Relaxed structures: MnFe2Pt

Films of MnFe2Pt with (100) faces were cut to different thicknesses. Each has the bulk's composition, and bare surfaces. Indices refer to the conventional cell of the ordered crystal (I4/mmm). On the tetragonal axes of the simpler crystal in which Mn and Pt aren't told apart, (100) is of the type {110}. The in-plane lattice was held at the bulk's, and all atoms relaxed.

The (100) surface of MnFe2Pt (I4/mmm), 3.6 Å film, spin-polarized, not the ground state, relaxed in PBEsol:
8
Lattice="3.5861 0 0 0 7.9479 0 0 0 14.7919" pbc="T T F"
Mn 1.793 3.974 6.215
Fe 0 1.794 6.641
Fe 0 6.154 6.641
Pt 1.793 0 6.784
Pt 0 3.974 8.008
Fe 1.793 2.18 8.151
Fe 1.793 5.768 8.151
Mn 0 0 8.577

The (100) surface of MnFe2Pt (I4/mmm), 5.4 Å film, spin-polarized, not the ground state, relaxed in PBEsol:
12
Lattice="3.5861 0 0 0 7.9479 0 0 0 16.5838" pbc="T T F"
Mn 1.793 3.974 6.439
Pt 1.793 0 6.516
Fe 0 1.889 6.67
Fe 0 6.059 6.67
Mn 0 0 8.292
Fe 1.793 1.987 8.292
Pt 0 3.974 8.292
Fe 1.793 5.961 8.292
Fe 0 1.889 9.914
Fe 0 6.059 9.914
Pt 1.793 0 10.068
Mn 1.793 3.974 10.145

The (100) surface of MnFe2Pt (I4/mmm), 7.2 Å film, spin-polarized, not the ground state, relaxed in PBEsol:
16
Lattice="3.5861 0 0 0 7.9479 0 0 0 18.3757" pbc="T T F"
Mn 1.793 3.974 6.416
Pt 1.793 0 6.548
Fe 0 1.852 6.705
Fe 0 6.096 6.705
Pt 0 3.974 8.221
Mn 0 0 8.344
Fe 1.793 1.981 8.328
Fe 1.793 5.967 8.328
Fe 0 1.993 10.048
Mn 1.793 3.974 10.032
Fe 0 5.955 10.048
Pt 1.793 0 10.155
Fe 1.793 2.122 11.671
Fe 1.793 5.826 11.671
Pt 0 3.974 11.828
Mn 0 0 11.96
